Relaxed structures: In5Al2Sb7

In In5Al2Sb7, one In atom in 15 (site 1 of 5) was replaced by Ga, Cd or Sn. All runs used one cell of 42 atoms, in which the atoms and the lattice relaxed.

Ga substituting for In (site 1 of 5) in In5Al2Sb7 (Cm), 1 in 15, relaxed in r2SCAN:
42
Lattice="-6.8118 -3.9342 0.0003 -0.0004 -7.8678 -0.0007 2.2681 1.3136 25.9815" pbc="T T T"
In -4.541 -7.868 0.09
In -2.271 -3.934 0.09
Ga 0 0 0.112
Sb -2.172 -6.613 1.019
Sb -4.64 -2.68 1.019
Sb 0 -2.508 1.019
Al -2.252 -6.567 3.69
Al -4.56 -2.633 3.691
Al 0 -2.601 3.691
Sb -4.531 -5.252 4.495
Sb -0.001 -5.232 4.495
Sb -2.283 -1.317 4.495
In -4.536 -5.249 7.339
In -0.001 -5.237 7.339
In -2.277 -1.314 7.339
Sb 0 0.001 8.33
Sb -4.542 -7.868 8.35
Sb -2.272 -3.933 8.35
In -4.543 -7.868 11.173
In -2.273 -3.933 11.173
In 0 0.001 11.156
Sb -2.269 -6.557 12.168
Sb -4.545 -2.623 12.174
Sb -0.001 -2.619 12.168
Al -2.271 -6.556 14.832
Al -4.544 -2.622 14.84
Al -0.001 -2.62 14.832
Sb -4.542 -5.247 15.638
Sb -0.004 -5.242 15.637
Sb -2.27 -1.309 15.638
In -4.543 -5.252 18.48
In -0.009 -5.24 18.48
In -2.267 -1.307 18.48
Sb -4.543 -7.877 19.487
Sb -2.282 -3.927 19.487
Sb 0.007 0.007 19.485
In -4.544 -7.897 22.313
In -2.3 -3.917 22.313
In 0.024 0.017 22.312
Sb -2.273 -6.555 23.256
Sb -0.002 -2.62 23.257
Sb -4.544 -2.621 23.418

Ga substituting for In (site 1 of 5) in In5Al2Sb7 (Cm), 1 in 15, relaxed in PBEsol:
42
Lattice="-6.7825 -3.9168 -0.0009 -0.0024 -7.8295 -0.0018 2.2608 1.3116 25.8424" pbc="T T T"
In -4.522 -7.83 0.09
In -2.261 -3.915 0.091
Ga 0.001 0.001 0.108
Sb -2.168 -6.579 1.012
Sb -4.616 -2.666 1.014
Sb -0.001 -2.501 1.013
Al -2.244 -6.534 3.676
Al -4.538 -2.62 3.678
Al 0 -2.588 3.677
Sb -4.51 -5.227 4.472
Sb -0.002 -5.204 4.472
Sb -2.273 -1.311 4.472
In -4.515 -5.224 7.298
In -0.002 -5.209 7.298
In -2.267 -1.307 7.299
Sb -4.524 -7.83 8.301
Sb -2.263 -3.914 8.302
Sb 0 0.002 8.28
In -4.523 -7.83 11.109
In -2.263 -3.912 11.11
In 0.001 0.003 11.091
Sb -2.26 -6.525 12.097
Sb -4.526 -2.611 12.105
Sb -0.002 -2.604 12.098
Al -2.26 -6.522 14.756
Al -4.522 -2.608 14.766
Al 0 -2.604 14.757
Sb -4.521 -5.221 15.553
Sb -0.004 -5.213 15.553
Sb -2.259 -1.301 15.554
In -4.522 -5.225 18.38
In -0.009 -5.211 18.38
In -2.254 -1.298 18.381
Sb -4.525 -7.839 19.378
Sb -2.273 -3.906 19.379
Sb 0.009 0.01 19.379
In -4.523 -7.855 22.19
In -2.287 -3.895 22.191
In 0.026 0.02 22.191
Sb -2.263 -6.521 23.131
Sb -0.002 -2.605 23.132
Sb -4.523 -2.607 23.283

Ga substituting for In (site 1 of 5) in In5Al2Sb7 (Cm), 1 in 15, relaxed in r2SCAN+D3(BJ):
42
Lattice="-6.7738 -3.9101 -0.005 0.0017 -7.8232 -0.003 2.2711 1.3134 25.8366" pbc="T T T"
In -4.514 -7.822 0.086
In -2.257 -3.91 0.089
Ga 0 0 0.113
Sb -2.162 -6.573 1.009
Sb -4.61 -2.661 1.009
Sb 0.001 -2.498 1.011
Al -2.237 -6.527 3.67
Al -4.531 -2.615 3.671
Al 0.003 -2.586 3.673
Sb -4.501 -5.22 4.463
Sb 0.003 -5.2 4.466
Sb -2.267 -1.308 4.466
In -4.504 -5.216 7.291
In 0.005 -5.204 7.294
In -2.26 -1.304 7.294
Sb -4.511 -7.82 8.297
Sb -2.254 -3.908 8.3
Sb 0.005 0.003 8.28
In -4.509 -7.819 11.104
In -2.253 -3.906 11.106
In 0.007 0.005 11.091
Sb -2.248 -6.516 12.095
Sb -4.513 -2.604 12.102
Sb 0.006 -2.6 12.098
Al -2.248 -6.513 14.752
Al -4.509 -2.601 14.761
Al 0.008 -2.6 14.754
Sb -4.506 -5.212 15.543
Sb 0.007 -5.207 15.546
Sb -2.248 -1.296 15.546
In -4.505 -5.216 18.37
In 0.004 -5.204 18.372
In -2.242 -1.292 18.373
Sb -4.505 -7.826 19.369
Sb -2.257 -3.899 19.372
Sb 0.019 0.013 19.373
In -4.503 -7.845 22.182
In -2.273 -3.887 22.184
In 0.039 0.024 22.186
Sb -2.245 -6.51 23.123
Sb 0.012 -2.599 23.126
Sb -4.505 -2.598 23.283

Cd substituting for In (site 1 of 5) in In5Al2Sb7 (Cm), 1 in 15, relaxed in r2SCAN:
42
Lattice="-6.8284 -3.9424 0.022 0.0006 -7.8859 0.011 2.2132 1.2778 26.0335" pbc="T T T"
In -2.279 -3.948 0.149
Cd -0.005 -0.003 0.075
In -4.558 -7.886 0.16
Sb -2.248 -6.586 1.087
Sb -4.572 -2.64 1.084
Sb 0.002 -2.597 1.076
Al -2.309 -6.577 3.743
Al -0.021 -2.655 3.732
Al -4.566 -2.636 3.744
Sb -0.019 -5.276 4.548
Sb -2.289 -1.322 4.544
Sb -4.578 -5.264 4.559
In -4.578 -5.269 7.392
In -0.023 -5.274 7.381
In -2.299 -1.327 7.379
Sb -4.572 -7.897 8.391
Sb -2.296 -3.954 8.38
Sb -0.021 -0.012 8.376
In -4.584 -7.904 11.214
In -2.308 -3.962 11.203
In -0.034 -0.02 11.198
Sb -2.306 -6.588 12.205
Sb -4.58 -2.644 12.201
Sb -0.029 -2.647 12.194
Al -2.314 -6.592 14.878
Al -0.037 -2.651 14.867
Al -4.59 -2.65 14.873
Sb -4.588 -5.275 15.673
Sb -0.033 -5.279 15.662
Sb -2.312 -1.335 15.662
In -4.594 -5.274 18.522
In -0.035 -5.285 18.511
In -2.322 -1.34 18.511
Sb -4.589 -7.899 19.512
Sb -2.306 -3.968 19.501
Sb -0.043 -0.025 19.496
In -2.338 -3.963 22.34
In -0.038 -0.022 22.338
In -4.601 -7.929 22.351
Sb -2.322 -6.596 23.345
Sb -4.594 -2.652 23.338
Sb -0.044 -2.657 23.334

Cd substituting for In (site 1 of 5) in In5Al2Sb7 (Cm), 1 in 15, relaxed in PBEsol:
42
Lattice="-6.7943 -3.9227 0.025 0 -7.8455 0.0125 2.1931 1.2663 25.8723" pbc="T T T"
Cd -0.004 -0.002 0.078
In -4.534 -7.845 0.163
In -2.267 -3.927 0.151
Sb -2.23 -6.556 1.072
Sb -4.556 -2.63 1.069
Sb 0.002 -2.575 1.06
Al -2.3 -6.544 3.722
Al -4.544 -2.623 3.722
Al -0.023 -2.643 3.709
Sb -0.021 -5.251 4.516
Sb -4.557 -5.238 4.529
Sb -2.279 -1.316 4.513
In -4.556 -5.243 7.346
In -0.024 -5.248 7.333
In -2.288 -1.321 7.331
Sb -4.55 -7.857 8.339
Sb -2.285 -3.935 8.327
Sb -0.022 -0.013 8.321
In -4.566 -7.866 11.146
In -2.301 -3.944 11.133
In -0.038 -0.022 11.127
Sb -2.299 -6.557 12.13
Sb -4.562 -2.634 12.126
Sb -0.033 -2.636 12.117
Al -2.309 -6.562 14.793
Al -4.573 -2.64 14.789
Al -0.043 -2.641 14.781
Sb -4.571 -5.252 15.582
Sb -0.04 -5.255 15.569
Sb -2.306 -1.331 15.57
In -4.579 -5.251 18.413
In -0.043 -5.262 18.4
In -2.317 -1.338 18.401
Sb -4.574 -7.864 19.4
Sb -2.303 -3.952 19.387
Sb -0.05 -0.028 19.381
In -4.587 -7.894 22.22
In -2.336 -3.948 22.208
In -0.045 -0.026 22.205
Sb -2.319 -6.567 23.205
Sb -4.579 -2.643 23.21
Sb -0.053 -2.648 23.193

Cd substituting for In (site 1 of 5) in In5Al2Sb7 (Cm), 1 in 15, relaxed in r2SCAN+D3(BJ):
42
Lattice="-6.7926 -3.9217 0.0233 0.0005 -7.8442 0.0116 2.1976 1.2688 25.8981" pbc="T T T"
In -2.267 -3.927 0.147
Cd -0.005 -0.003 0.074
In -4.534 -7.844 0.159
Sb -2.235 -6.552 1.082
Sb -4.549 -2.626 1.079
Sb 0.001 -2.582 1.071
Al -2.299 -6.544 3.727
Al -4.545 -2.624 3.727
Al -0.024 -2.642 3.715
Sb -4.556 -5.238 4.534
Sb -0.021 -5.249 4.522
Sb -2.28 -1.316 4.518
In -0.024 -5.247 7.341
In -2.288 -1.321 7.339
In -4.555 -5.242 7.353
Sb -4.549 -7.856 8.349
Sb -2.285 -3.934 8.337
Sb -0.022 -0.013 8.332
In -2.298 -3.942 11.145
In -0.036 -0.021 11.139
In -4.563 -7.863 11.157
Sb -2.296 -6.554 12.145
Sb -4.559 -2.632 12.141
Sb -0.031 -2.634 12.133
Al -2.304 -6.559 14.805
Al -4.568 -2.637 14.8
Al -0.039 -2.638 14.793
Sb -0.035 -5.252 15.581
Sb -4.566 -5.248 15.592
Sb -2.301 -1.329 15.581
In -0.036 -5.259 18.414
In -4.572 -5.246 18.425
In -2.311 -1.334 18.414
Sb -4.567 -7.858 19.413
Sb -2.296 -3.948 19.402
Sb -0.045 -0.026 19.397
In -4.579 -7.888 22.236
In -2.328 -3.944 22.225
In -0.041 -0.024 22.223
Sb -2.313 -6.562 23.226
Sb -4.572 -2.64 23.22
Sb -0.046 -2.644 23.214

Sn substituting for In (site 1 of 5) in In5Al2Sb7 (Cm), 1 in 15, relaxed in r2SCAN:
42
Lattice="-6.8578 -3.9593 0.0051 0.0055 -7.9283 0.0025 2.2713 1.3113 26.059" pbc="T T T"
In -4.574 -7.931 0.064
In -2.292 -3.965 0.061
Sn -0.009 -0.005 0.112
Sb -2.32 -6.585 1.111
Sb 0 -2.686 1.108
Sb -4.546 -2.625 1.109
Al -2.287 -6.612 3.803
Al -4.586 -2.648 3.803
Al -0.006 -2.643 3.801
Sb -4.577 -5.287 4.557
Sb -0.003 -5.289 4.554
Sb -2.294 -1.324 4.554
In -4.581 -5.287 7.413
In -0.006 -5.293 7.411
In -2.294 -1.324 7.411
Sb -4.575 -7.929 8.389
Sb -2.291 -3.967 8.386
Sb -0.007 -0.004 8.389
In -4.575 -7.929 11.222
In -2.291 -3.966 11.219
In -0.008 -0.005 11.221
Sb -2.289 -6.607 12.205
Sb -4.576 -2.642 12.204
Sb -0.002 -2.648 12.203
Al -2.288 -6.608 14.877
Al -4.576 -2.642 14.876
Al -0.003 -2.646 14.874
Sb -4.574 -5.284 15.658
Sb 0 -5.288 15.656
Sb -2.288 -1.321 15.659
In -4.577 -5.287 18.5
In -0.004 -5.289 18.497
In -2.29 -1.322 18.5
Sb -4.573 -7.931 19.491
Sb -2.291 -3.964 19.489
Sb -0.001 0 19.492
In -4.579 -7.918 22.317
In -2.283 -3.976 22.314
In -0.017 -0.01 22.318
Sb -2.291 -6.61 23.308
Sb -4.575 -2.641 23.302
Sb -0.007 -2.648 23.305

Sn substituting for In (site 1 of 5) in In5Al2Sb7 (Cm), 1 in 15, relaxed in PBEsol:
42
Lattice="-6.8214 -3.9383 0.0071 0.0084 -7.8911 0.0035 2.2536 1.301 25.9061" pbc="T T T"
In -4.547 -7.892 0.061
In -2.278 -3.944 0.057
Sn -0.009 -0.005 0.109
Sb -2.304 -6.552 1.106
Sb 0.004 -2.672 1.103
Sb -4.521 -2.61 1.105
Al -2.271 -6.581 3.79
Al -4.563 -2.634 3.789
Al -0.005 -2.629 3.786
Sb -4.549 -5.26 4.532
Sb 0 -5.262 4.528
Sb -2.281 -1.317 4.528
In -4.556 -5.262 7.373
In -0.005 -5.269 7.369
In -2.283 -1.319 7.37
Sb -4.55 -7.891 8.342
Sb -2.278 -3.948 8.339
Sb -0.008 -0.005 8.339
In -4.553 -7.894 11.159
In -2.282 -3.949 11.156
In -0.013 -0.008 11.156
Sb -2.278 -6.577 12.134
Sb -4.555 -2.63 12.133
Sb -0.005 -2.638 12.13
Al -2.279 -6.579 14.797
Al -4.557 -2.631 14.797
Al -0.008 -2.637 14.793
Sb -4.554 -5.261 15.567
Sb -0.003 -5.266 15.563
Sb -2.28 -1.316 15.567
In -4.559 -5.266 18.393
In -0.01 -5.268 18.389
In -2.283 -1.318 18.392
Sb -4.552 -7.897 19.377
Sb -2.285 -3.946 19.374
Sb -0.005 -0.003 19.377
In -4.558 -7.882 22.186
In -2.275 -3.959 22.183
In -0.022 -0.012 22.187
Sb -2.282 -6.58 23.168
Sb -4.554 -2.629 23.165
Sb -0.01 -2.638 23.165

Sn substituting for In (site 1 of 5) in In5Al2Sb7 (Cm), 1 in 15, relaxed in r2SCAN+D3(BJ):
42
Lattice="-6.8223 -3.9389 0.0048 0.0053 -7.8869 0.0024 2.2602 1.3049 25.9224" pbc="T T T"
In -4.549 -7.889 0.063
In -2.278 -3.943 0.061
Sn -0.007 -0.004 0.114
Sb -2.308 -6.549 1.108
Sb 0.002 -2.672 1.105
Sb -4.52 -2.61 1.106
Al -2.273 -6.576 3.788
Al -4.56 -2.632 3.787
Al -0.004 -2.628 3.785
Sb -4.551 -5.258 4.531
Sb -0.001 -5.26 4.529
Sb -2.28 -1.316 4.529
In -4.556 -5.258 7.372
In -0.004 -5.265 7.37
In -2.28 -1.317 7.37
Sb -4.551 -7.887 8.345
Sb -2.278 -3.946 8.342
Sb -0.006 -0.004 8.346
In -4.552 -7.888 11.162
In -2.28 -3.946 11.16
In -0.009 -0.005 11.163
Sb -2.278 -6.573 12.142
Sb -4.553 -2.628 12.141
Sb -0.003 -2.635 12.14
Al -2.278 -6.574 14.802
Al -4.553 -2.629 14.801
Al -0.005 -2.633 14.799
Sb -4.552 -5.258 15.573
Sb -0.002 -5.261 15.571
Sb -2.278 -1.315 15.574
In -4.555 -5.261 18.4
In -0.006 -5.262 18.397
In -2.279 -1.316 18.4
Sb -4.551 -7.891 19.387
Sb -2.281 -3.944 19.385
Sb -0.002 -0.001 19.388
In -4.555 -7.877 22.197
In -2.271 -3.954 22.195
In -0.016 -0.009 22.199
Sb -2.279 -6.575 23.185
Sb -4.551 -2.627 23.181
Sb -0.006 -2.634 23.183
